Computed properties of Mg2Cu2PAs (P-6m2)

This crystal was modelled from Ca2Cu2PAs (P-6m2) by replacing Ca by Mg.

How was it computed?
VASP relaxed the cell in r2SCAN, with PBE PAW potentials (Mg, P, Cu, As), a 520 eV cutoff, Gaussian smearing of 0.1 eV. A copy was also relaxed with PBEsol (GPAW), the machine-learned potential PET-MAD-S 1.6 and LDA (Quantum ESPRESSO).

Computing times, on virtual CPUs of a shared Intel Xeon server
Method | k-points | One run
r2SCAN (VASP) | 12×12×5 | not given
PBEsol (GPAW) | 12×12×5 | 1.9 min on 2 CPUs
LDA (Quantum ESPRESSO) | 12×12×5 | not given
rSCAN (GPAW) | 12×12×5 | 2.5 min on 4 CPUs
HSE06 (VASP) | 10×10×4 | not given
PET-MAD-S 1.6 | n/a | under 1 s on 1 CPU
One run is the wall time to compute the 6-atom cell from scratch, at fixed geometry with those k-points, plus any analysis of its bands, orbitals and charges, which differs between methods. HSE06 (VASP) takes its exact exchange from every second k-point along each axis.

The formation energy's elemental references include orthorhombic P. Optical values are for the mean permittivity over polarisations, from direct transitions, broadened by 0.1 eV or more, and lack excitons, local fields and phonons. They have a k-mesh of their own (20×20×8), which can leave them a few per cent off. Free electrons have Gaussian fillings of 0.2 eV here, and an assumed damping of 0.1 eV. In tests on known metals, the reflectance of orange or red light was typically 5 points off, but up to 30 in coloured ones such as copper and gold. In tests on known crystals, the index and extinction at 193 nm were typically 0.1 off, and at times 0.6. The density of states is a broadened average over interpolated bands, and can be 20% or more from the value at the Fermi level itself.

Where are the atoms?
The crystal is hexagonal (P-6m2). Its primitive cell in fractional coordinates:
a, b, c = 3.982, 3.982, 7.072 Å; α, β, γ = 90°, 90°, 120°
P 0.6667 0.3333 0
Mg 0 0 0.2448
Mg 0 0 0.7552
Cu 0.3333 0.6667 0
Cu 0.6667 0.3333 0.5
As 0.3333 0.6667 0.5

What does the calculation predict?
Property | r2SCAN | PBEsol | PET-MAD-S 1.6 | LDA
Formation energy (eV/atom) | −0.400 | −0.346 | −0.389 | −0.351
Volume per atom (Å³) | 16.19 | 16.13 | 16.24 | 15.55
Reflectance at 589 nm (%) | 46.5 | 48.2 | n/a | n/a
Refractive index at 589 nm | 4.06 | 3.93 | n/a | n/a
Extinction coefficient at 193 nm | 2.12 | 2.29 | n/a | n/a
Bulk modulus (GPa) | n/a | n/a | 81 | n/a
Density of states at E_F (states/eV per atom) | 0.08 | 0.11 | n/a | 0.12

It has no band gap in r2SCAN.

What is known of its stability?
At 0 K, PET-MAD-S 1.6 finds it unstable, with imaginary vibration at the zone centre (down to 45i cm⁻¹).